Relaxed structures: TiWCN

Hydrostatic pressure was applied to TiWCN. The atoms and the lattice relaxed at each pressure.

TiWCN (P3), at 2.5 GPa, relaxed in PBE (VASP):
{"group": "P3", "cell": {"a": 5.135, "c": 5.696}, "sites": [["C", "3d", 0.3941, 0.0017, 0.0027], ["N", "3d", 0.3861, 0.0028, 0.4984], ["Ti", "1b", "1/3", "2/3", 0.2521], ["Ti", "1b", "1/3", "2/3", 0.7527], ["Ti", "1c", "2/3", "1/3", 0.7492], ["W", "1a", 0, 0, 0.5017], ["W", "1a", 0, 0, 0.9979], ["W", "1c", "2/3", "1/3", 0.243]]}

TiWCN (P3), at 5 GPa, relaxed in PBE (VASP):
{"group": "P3", "cell": {"a": 5.118, "c": 5.681}, "sites": [["C", "3d", 0.3319, 0.0599, 0.0025], ["N", "3d", 0.3307, 0.0508, 0.4986], ["Ti", "1a", 0, 0, 0.7492], ["Ti", "1c", "2/3", "1/3", 0.2522], ["Ti", "1c", "2/3", "1/3", 0.7524], ["W", "1a", 0, 0, 0.2432], ["W", "1b", "1/3", "2/3", 0.5017], ["W", "1b", "1/3", "2/3", 0.9979]]}

TiWCN (P3), at 10 GPa, relaxed in PBE (VASP):
{"group": "P3", "cell": {"a": 5.086, "c": 5.653}, "sites": [["C", "3d", 0.3958, 0.0009, 0.0021], ["N", "3d", 0.388, 0.0022, 0.4989], ["Ti", "1b", "1/3", "2/3", 0.2523], ["Ti", "1b", "1/3", "2/3", 0.7519], ["Ti", "1c", "2/3", "1/3", 0.7493], ["W", "1a", 0, 0, 0.5018], ["W", "1a", 0, 0, 0.998], ["W", "1c", "2/3", "1/3", 0.2437]]}
